Crystal record: KNO2 (Amm2)

KNO2 was derived from CsNO2 (C2) by replacing Cs by K.

r2SCAN: meta-GGA DFT (VASP), gave the structure
HSEsol: hybrid DFT (VASP), relaxed for itself
PBEsol: plane-wave DFT (Quantum ESPRESSO), relaxed for itself

Computing times, on virtual CPUs of a shared Intel Xeon server
Method | k-points | One run
r2SCAN (VASP) | 6×6×7 | not given
r2SCAN (GPAW) | 6×6×7 | 1.9 min on 2 CPUs
PBEsol (Quantum ESPRESSO) | 6×6×7 | not given
LAK (VASP) | 6×6×7 | not given
HSEsol (VASP) | 4×4×5 | not given
RPA@r2SCAN (VASP) | n/a | not given
One run is the wall time to compute the 4-atom cell from scratch, at fixed geometry with those k-points, plus any analysis of its bands, orbitals and charges, which differs between methods. Semilocal runs correct the energies, forces and stresses of HSEsol (VASP) for a coarse k-mesh, and a single run's time leaves them out. The RPA's time for a cell covers about twenty starts of its program, on the primitive cell and several k-meshes, which count as one run.

A machine-learned potential finds that this structure, once disturbed, distorts and gains at least 41 meV per atom. HSEsol is HSE06's screened hybrid on PBEsol in place of PBE.

Band gap (eV): r2SCAN gives 2.45, HSEsol gives 4.04, PBEsol gives 2.05
Formation energy (eV/atom): r2SCAN gives −0.976, PBEsol gives −0.984
Volume per atom (Å³): r2SCAN gives 15.58, HSEsol gives 15.58, PBEsol gives 15.66
Harmonic-mean electron mass (m_e): HSEsol gives 2.640, PBEsol gives 2.906
Harmonic-mean hole mass (m_e): r2SCAN gives 2.97, HSEsol gives 3.14, PBEsol gives 2.88
Highest TO phonon at Γ (cm⁻¹): PBEsol gives 1323

In r2SCAN the gap is indirect; the valence edge is mainly O p; the conduction edge is mainly N p and O p. The machine-learned potential MACE-MPA-0 disagrees on the volume per atom, giving 17.88 Å³. The hybrid HSE06 in the program VASP has no result, as it relaxes the crystal to another structure.

At 0 K, PBEsol finds it unstable, with imaginary vibration at the zone centre (down to 41i cm⁻¹), though vdW-DF3-opt2 in the program Quantum ESPRESSO finds no imaginary vibration at the zone centre. The RPA's numerical error is about 5 meV per atom in a crystal with a clear gap and 15 in one without, or at times three times that, so it doesn't resolve smaller differences. In RPA@r2SCAN (VASP), at the r2SCAN geometry, this crystal's formation energy from the elements is −0.953 eV/atom.

The crystal is orthorhombic, Amm2 (No. 38), with a = 3.379 Å, b = 6.450 Å, c = 5.721 Å. Its sites are N 2b (1/2, 0, 0.530); O 4e (1/2, 0.165, 0.409); K 2a (0, 0, 0.024).